Computed properties of BaSr2CdGe4Si (Cm)

BaSr2CdGe4Si was modelled from Sr3CdGe4Si (Cm; itself made from Sr3Al2Ge4 by substitution) by replacing 33.3% of the Sr by Ba in an ordered pattern.

PBEsol: plane-wave DFT (VASP), gave the structure
PET-MAD-S 1.6: machine-learned potential, relaxed for itself
r2SCAN: meta-GGA DFT (GPAW), at the PBEsol geometry

Computing times, on virtual CPUs of a shared server
Method | k-points | One run
PBEsol (VASP) | 8×8×4 | not given
r2SCAN (GPAW) | 8×8×4 | 7.6 min on 8 CPUs
PET-MAD-S 1.6 | n/a | under 1 s on 1 CPU
One run is the wall time to compute the 9-atom cell from scratch, at fixed geometry with those k-points, plus any analysis of its bands, orbitals and charges, which differs between methods.

The density of states is a broadened average over interpolated bands, and can be 20% or more from the value at the Fermi level itself.

The crystal is monoclinic (Cm). Its primitive cell in extended XYZ format, in Å:
9
Lattice="6.2049 -2.1633 0.071 6.2049 2.1633 0.071 -2.9205 0 8.4518" pbc="T T T"
Si 7.802 0 3.093
Ge 8.487 0 0.659
Ge 0.628 0 8.169
Ge 9.4 0 5.051
Ge 0.282 0 3.195
Ba 5.579 0 5.849
Sr 9.345 0 8.492
Sr 3.995 0 2.715
Cd 1.928 0 5.747

At 0 K, PET-MAD-S 1.6 finds no imaginary vibration in a supercell of 36 atoms. Its PBEsol energy of mixing from Sr3CdGe4Si and Ba3CdGe4Si in the Cm structure is +12 meV/atom.

Property | Method and value
Formation energy (eV/atom) | PBEsol gives −0.437, PET-MAD-S 1.6 gives −0.482
Volume per atom (Å³) | PBEsol gives 25.31, PET-MAD-S 1.6 gives 25.99
Bulk modulus (GPa) | PET-MAD-S 1.6 gives 45
Density of states within 0.4 eV of E_F (states/eV per atom) | PBEsol gives 0.27, r2SCAN gives 0.21

It has no band gap in PBEsol.